Relaxed structures: Cd5SSe4

In Cd5SSe4, every Cd atom was replaced by Zn or Hg. Each began in the structure of Cd5SSe4, and the atoms and the lattice relaxed within its symmetry.

Cd5SSe4 (I-4), relaxed in PBEsol:
{"group": "I-4", "cell": {"a": 9.532, "c": 6.03}, "sites": [["Cd", "2d", 0, 0.5, 0.75], ["Cd", "8g", 0.0969, 0.8052, 0.2403], ["S", "2a", 0, 0, 0], ["Se", "8g", 0.1004, 0.2977, 0.4998]]}

Cd5SSe4 (I-4), relaxed in r2SCAN+D3(BJ)-ATM:
{"group": "I-4", "cell": {"a": 9.575, "c": 6.057}, "sites": [["Cd", "2d", 0, 0.5, 0.75], ["Cd", "8g", 0.0969, 0.805, 0.2405], ["S", "2a", 0, 0, 0], ["Se", "8g", 0.1004, 0.2977, 0.4999]]}

Zn5SSe4 (I-4), relaxed in r2SCAN+D3(BJ)-ATM:
{"group": "I-4", "cell": {"a": 8.834, "c": 5.587}, "sites": [["S", "2a", 0, 0, 0], ["Se", "8g", 0.1005, 0.2977, 0.4998], ["Zn", "2d", 0, 0.5, 0.75], ["Zn", "8g", 0.0966, 0.806, 0.2397]]}

Hg5SSe4 (I-4), relaxed in PBEsol:
{"group": "I-4", "cell": {"a": 9.612, "c": 6.082}, "sites": [["Hg", "2d", 0, 0.5, 0.75], ["Hg", "8g", 0.0969, 0.8047, 0.2392], ["S", "2a", 0, 0, 0], ["Se", "8g", 0.1002, 0.2974, 0.5001]]}

Hg5SSe4 (I-4), relaxed in r2SCAN+D3(BJ)-ATM:
{"group": "I-4", "cell": {"a": 9.652, "c": 6.107}, "sites": [["Hg", "2d", 0, 0.5, 0.75], ["Hg", "8g", 0.0968, 0.8041, 0.2384], ["S", "2a", 0, 0, 0], ["Se", "8g", 0.1, 0.2971, 0.5005]]}

Hg5SSe4 (I-4), held on the lattice of Cd5SSe4, relaxed in r2SCAN:
{"group": "I-4", "cell": {"a": 9.615, "c": 6.082}, "sites": [["Hg", "2d", 0, 0.5, 0.75], ["Hg", "8g", 0.0968, 0.8037, 0.2376], ["S", "2a", 0, 0, 0], ["Se", "8g", 0.0998, 0.2968, 0.5008]]}

Hg5SSe4 (I-4), held on the lattice of Cd5SSe4, relaxed in PBEsol:
{"group": "I-4", "cell": {"a": 9.532, "c": 6.03}, "sites": [["Hg", "2d", 0, 0.5, 0.75], ["Hg", "8g", 0.0969, 0.8045, 0.2384], ["S", "2a", 0, 0, 0], ["Se", "8g", 0.1, 0.2971, 0.5003]]}

Hg5SSe4 (I-4), held on the lattice of Cd5SSe4, relaxed in r2SCAN+D3(BJ)-ATM:
{"group": "I-4", "cell": {"a": 9.575, "c": 6.057}, "sites": [["Hg", "2d", 0, 0.5, 0.75], ["Hg", "8g", 0.0967, 0.8035, 0.2371], ["S", "2a", 0, 0, 0], ["Se", "8g", 0.0997, 0.2966, 0.501]]}
